Relaxed structures: Li3Au

A uniaxial stress strained Li3Au along [001]. Positive strain is tensile. The atoms and the rest of the lattice relaxed, so that the only stress is the imposed one.

Li3Au (Fm-3m), relaxed in LDA (GPAW):
{"group": "Fm-3m", "cell": {"a": 6.133}, "sites": [["Au", "4a", 0, 0, 0], ["Li", "4b", 0, 0, 0.5], ["Li", "8c", 0.25, 0.25, 0.25]]}

Li3Au (Fm-3m), relaxed in SCAN (VASP):
{"group": "Fm-3m", "cell": {"a": 6.19}, "sites": [["Au", "4a", 0, 0, 0], ["Li", "4b", 0, 0, 0.5], ["Li", "8c", 0.25, 0.25, 0.25]]}

Li3Au (Fm-3m), -3% uniaxial strain along [001], relaxed in r2SCAN (our DFT code):
{"group": "I4/mmm", "cell": {"a": 4.486, "c": 6.069}, "sites": [["Au", "2a", 0, 0, 0], ["Li", "2b", 0, 0, 0.5], ["Li", "4d", 0, 0.5, 0.25]]}

Li3Au (Fm-3m), -3% uniaxial strain along [001], relaxed in PBEsol (our DFT code):
{"group": "I4/mmm", "cell": {"a": 4.46, "c": 6.032}, "sites": [["Au", "2a", 0, 0, 0], ["Li", "2b", 0, 0, 0.5], ["Li", "4d", 0, 0.5, 0.25]]}

Li3Au (Fm-3m), -3% uniaxial strain along [001], relaxed in LDA (GPAW):
{"group": "I4/mmm", "cell": {"a": 4.401, "c": 5.949}, "sites": [["Au", "2a", 0, 0, 0], ["Li", "2b", 0, 0, 0.5], ["Li", "4d", 0, 0.5, 0.25]]}

Li3Au (Fm-3m), -3% uniaxial strain along [001], relaxed in SCAN (VASP):
{"group": "I4/mmm", "cell": {"a": 4.44, "c": 6.004}, "sites": [["Au", "2a", 0, 0, 0], ["Li", "2b", 0, 0, 0.5], ["Li", "4d", 0, 0.5, 0.25]]}

Li3Au (Fm-3m), -3% uniaxial strain along [001], relaxed in PBE (SIESTA):
{"group": "I4/mmm", "cell": {"a": 4.494, "c": 6.084}, "sites": [["Au", "2a", 0, 0, 0], ["Li", "2b", 0, 0, 0.5], ["Li", "4d", 0, 0.5, 0.25]]}

Li3Au (Fm-3m), -1.5% uniaxial strain along [001], relaxed in r2SCAN (our DFT code):
{"group": "I4/mmm", "cell": {"a": 4.454, "c": 6.163}, "sites": [["Au", "2a", 0, 0, 0], ["Li", "2b", 0, 0, 0.5], ["Li", "4d", 0, 0.5, 0.25]]}

Li3Au (Fm-3m), -1.5% uniaxial strain along [001], relaxed in PBEsol (our DFT code):
{"group": "I4/mmm", "cell": {"a": 4.428, "c": 6.125}, "sites": [["Au", "2a", 0, 0, 0], ["Li", "2b", 0, 0, 0.5], ["Li", "4d", 0, 0.5, 0.25]]}

Li3Au (Fm-3m), -1.5% uniaxial strain along [001], relaxed in LDA (GPAW):
{"group": "I4/mmm", "cell": {"a": 4.369, "c": 6.041}, "sites": [["Au", "2a", 0, 0, 0], ["Li", "2b", 0, 0, 0.5], ["Li", "4d", 0, 0.5, 0.25]]}

Li3Au (Fm-3m), -1.5% uniaxial strain along [001], relaxed in SCAN (VASP):
{"group": "I4/mmm", "cell": {"a": 4.408, "c": 6.097}, "sites": [["Au", "2a", 0, 0, 0], ["Li", "2b", 0, 0, 0.5], ["Li", "4d", 0, 0.5, 0.25]]}

Li3Au (Fm-3m), -1.5% uniaxial strain along [001], relaxed in PBE (SIESTA):
{"group": "I4/mmm", "cell": {"a": 4.467, "c": 6.178}, "sites": [["Au", "2a", 0, 0, 0], ["Li", "2b", 0, 0, 0.5], ["Li", "4d", 0, 0.5, 0.25]]}

Li3Au (Fm-3m), +1.5% uniaxial strain along [001], relaxed in r2SCAN (our DFT code):
{"group": "I4/mmm", "cell": {"a": 4.394, "c": 6.35}, "sites": [["Au", "2a", 0, 0, 0], ["Li", "2b", 0, 0, 0.5], ["Li", "4d", 0, 0.5, 0.25]]}

Li3Au (Fm-3m), +1.5% uniaxial strain along [001], relaxed in PBEsol (our DFT code):
{"group": "I4/mmm", "cell": {"a": 4.366, "c": 6.312}, "sites": [["Au", "2a", 0, 0, 0], ["Li", "2b", 0, 0, 0.5], ["Li", "4d", 0, 0.5, 0.25]]}

Li3Au (Fm-3m), +1.5% uniaxial strain along [001], relaxed in LDA (GPAW):
{"group": "I4/mmm", "cell": {"a": 4.305, "c": 6.225}, "sites": [["Au", "2a", 0, 0, 0], ["Li", "2b", 0, 0, 0.5], ["Li", "4d", 0, 0.5, 0.25]]}

Li3Au (Fm-3m), +1.5% uniaxial strain along [001], relaxed in SCAN (VASP):
{"group": "I4/mmm", "cell": {"a": 4.346, "c": 6.283}, "sites": [["Au", "2a", 0, 0, 0], ["Li", "2b", 0, 0, 0.5], ["Li", "4d", 0, 0.5, 0.25]]}

Li3Au (Fm-3m), +1.5% uniaxial strain along [001], relaxed in PBE (SIESTA):
{"group": "I4/mmm", "cell": {"a": 4.403, "c": 6.366}, "sites": [["Au", "2a", 0, 0, 0], ["Li", "2b", 0, 0, 0.5], ["Li", "4d", 0, 0.5, 0.25]]}

Li3Au (Fm-3m), +3% uniaxial strain along [001], relaxed in r2SCAN (our DFT code) (doubtful):
{"group": "I4/mmm", "cell": {"a": 4.363, "c": 6.444}, "sites": [["Au", "2a", 0, 0, 0], ["Li", "2b", 0, 0, 0.5], ["Li", "4d", 0, 0.5, 0.25]]}

Li3Au (Fm-3m), +3% uniaxial strain along [001], relaxed in PBEsol (our DFT code):
{"group": "I4/mmm", "cell": {"a": 4.335, "c": 6.405}, "sites": [["Au", "2a", 0, 0, 0], ["Li", "2b", 0, 0, 0.5], ["Li", "4d", 0, 0.5, 0.25]]}

Li3Au (Fm-3m), +3% uniaxial strain along [001], relaxed in LDA (GPAW):
{"group": "I4/mmm", "cell": {"a": 4.274, "c": 6.317}, "sites": [["Au", "2a", 0, 0, 0], ["Li", "2b", 0, 0, 0.5], ["Li", "4d", 0, 0.5, 0.25]]}

Li3Au (Fm-3m), +3% uniaxial strain along [001], relaxed in SCAN (VASP):
{"group": "I4/mmm", "cell": {"a": 4.315, "c": 6.376}, "sites": [["Au", "2a", 0, 0, 0], ["Li", "2b", 0, 0, 0.5], ["Li", "4d", 0, 0.5, 0.25]]}

Li3Au (Fm-3m), +3% uniaxial strain along [001], relaxed in PBE (SIESTA):
{"group": "I4/mmm", "cell": {"a": 4.376, "c": 6.46}, "sites": [["Au", "2a", 0, 0, 0], ["Li", "2b", 0, 0, 0.5], ["Li", "4d", 0, 0.5, 0.25]]}

Li3Au (Fm-3m), +3% uniaxial strain along [001], other dimensions held, relaxed in r2SCAN (our DFT code):
{"group": "I4/mmm", "cell": {"a": 4.424, "c": 6.444}, "sites": [["Au", "2a", 0, 0, 0], ["Li", "2b", 0, 0, 0.5], ["Li", "4d", 0, 0.5, 0.25]]}

Li3Au (Fm-3m), +3% uniaxial strain along [001], other dimensions held, relaxed in PBEsol (our DFT code):
{"group": "I4/mmm", "cell": {"a": 4.397, "c": 6.405}, "sites": [["Au", "2a", 0, 0, 0], ["Li", "2b", 0, 0, 0.5], ["Li", "4d", 0, 0.5, 0.25]]}

Li3Au (Fm-3m), +3% uniaxial strain along [001], other dimensions held, relaxed in LDA (GPAW):
{"group": "I4/mmm", "cell": {"a": 4.337, "c": 6.317}, "sites": [["Au", "2a", 0, 0, 0], ["Li", "2b", 0, 0, 0.5], ["Li", "4d", 0, 0.5, 0.25]]}

Li3Au (Fm-3m), +3% uniaxial strain along [001], other dimensions held, relaxed in SCAN (VASP):
{"group": "I4/mmm", "cell": {"a": 4.377, "c": 6.376}, "sites": [["Au", "2a", 0, 0, 0], ["Li", "2b", 0, 0, 0.5], ["Li", "4d", 0, 0.5, 0.25]]}

Li3Au (Fm-3m), +3% uniaxial strain along [001], other dimensions held, relaxed in PBE (SIESTA):
{"group": "I4/mmm", "cell": {"a": 4.435, "c": 6.46}, "sites": [["Au", "2a", 0, 0, 0], ["Li", "2b", 0, 0, 0.5], ["Li", "4d", 0, 0.5, 0.25]]}
